Trigonal SiSbTe3 from first principles

The starting structure is a calculated one from the Open Quantum Materials Database.

We optimised the atoms and lattice with plane-wave r2SCAN+D3(BJ) in our DFT code, keeping the symmetry. For comparison we relaxed it with the hybrid HSE06+D3 (VASP) and rVV10 (our DFT code).

Computing times, on virtual CPUs of a shared AMD EPYC server
Method | k-points | One run
r2SCAN+D3(BJ) (our DFT code) | 4×4×4 | 43 s on 1 CPU
r2SCAN+D3(BJ) (GPAW) | 4×4×4 | not given
rVV10 (our DFT code) | 4×4×4 | 29 s on 1 CPU
r2SCAN+rVV10 (our DFT code) | 4×4×4 | 32 s on 1 CPU
HSE06+D3 (VASP) | 3×3×3 | not given
HSE12s (VASP) | 2×2×2 | not given
One run is the wall time to compute the 10-atom cell from scratch, at fixed geometry with those k-points, plus any analysis of its bands, orbitals and charges, which differs between methods. Semilocal runs correct the energies, forces and stresses of HSE06+D3 (VASP) and HSE12s (VASP) for a coarse k-mesh, and a single run's time leaves them out.

Spin-orbit coupling is left out of the properties listed below, though the crystal holds Sb and Te. HSE06+D3 (VASP): In tests on layered crystals, this functional mostly had a layer's own lattice within 1%, but put the layers 2 to 3% too far apart.

Property | r2SCAN+D3(BJ) | HSE06+D3 | rVV10
Band gap (eV) | 0.74 | 1.00 | 0.26
Formation energy (eV/atom) | −0.137 | n/a | −0.097
Volume per atom (Å³) | 32.37 | 32.39 | 33.29
Bulk modulus (GPa) | n/a | n/a | 27
Harmonic-mean electron mass (m_e) | 0.141 | n/a | n/a

In r2SCAN+D3(BJ) the gap is nearly direct; the valence edge is mainly Te p; the conduction edge is mainly Sb p and Te s.

The measured lattice constant a is 7.167 Å at 293 K (Luo et al., 2020), while r2SCAN+D3(BJ) gives 7.199 Å. The measured lattice constant c is 21.186 Å at 293 K (Luo et al., 2020), while r2SCAN+D3(BJ) gives 21.633 Å. The measured volume per atom is 31.41 Å³ at 293 K (Luo et al., 2020), while r2SCAN+D3(BJ) gives 32.37 Å³. The measured band gap is 0.6 eV (quoted by Luo et al., 2022), while HSE06+D3 gives 1.00 eV.

At 0 K, rVV10 finds no imaginary vibration at the zone centre.

{"space_group": "R-3 (No. 148, hexagonal axes)", "abc_angstrom": [7.199, 7.199, 21.633], "angles": [90, 90, 120], "sites": [["Si", "6c", 0, 0, 0.4468], ["Sb", "6c", 0, 0, 0.1665], ["Te", "18f", 0.0015, 0.3346, 0.257]]}